Crystal record: PbInO3 (Pm-3m)

This crystal was built from PbBiO3 (Fm-3m; itself made from BaBiO3 by substitution) by replacing Bi by Sb, then replacing Sb by In.

We optimised the atoms and lattice with plane-wave PBEsol in VASP, keeping the symmetry. For comparison we relaxed it with the machine-learned potential MACE-MPA-0.

Computing times, on virtual CPUs of a shared server
Method | k-points | One run
PBEsol (VASP) | 7×7×7 | 96 s on 1 CPU
rSCAN (VASP) | 7×7×7 | 3.8 min on 1 CPU
MACE-MPA-0 | n/a | under 1 s on 1 CPU
One run is the wall time to compute the 10-atom cell from scratch, at fixed geometry with those k-points, plus any analysis of its bands, orbitals and charges, which differs between methods.

A machine-learned potential finds that this structure, once disturbed, distorts and gains at least 293 meV per atom. The density of states is a broadened average over interpolated bands, and can be 20% or more from the value at the Fermi level itself. The orbitals' densities at the program's own Fermi level add up to more than the PBEsol density of states. Two such values in three are over 10% too low, and some by half.

The crystal is cubic (Pm-3m). Its 10-atom cell in POSCAR format:
PbInO3
1.0
0 4.154 4.154
4.154 0 4.154
4.154 4.154 0
O Pb In
6 2 2
Direct
0.75 0.75 0.25
0.25 0.25 0.75
0.25 0.75 0.75
0.75 0.25 0.25
0.75 0.25 0.75
0.25 0.75 0.25
0.75 0.75 0.75
0.25 0.25 0.25
0.5 0.5 0.5
0 0 0

Property | Method and value
Formation energy (eV/atom) | PBEsol gives −0.953, MACE-MPA-0 gives −1.075
Volume per atom (Å³) | PBEsol gives 14.34, MACE-MPA-0 gives 14.89
Bulk modulus (GPa) | MACE-MPA-0 gives 92
Density of states within 0.4 eV of E_F (states/eV per atom) | PBEsol gives 0.72

It has no band gap in PBEsol, and the states at the Fermi level are mainly O p.

At 0 K, MACE-MPA-0 finds it unstable, with imaginary vibration at the zone centre (down to 207i cm⁻¹).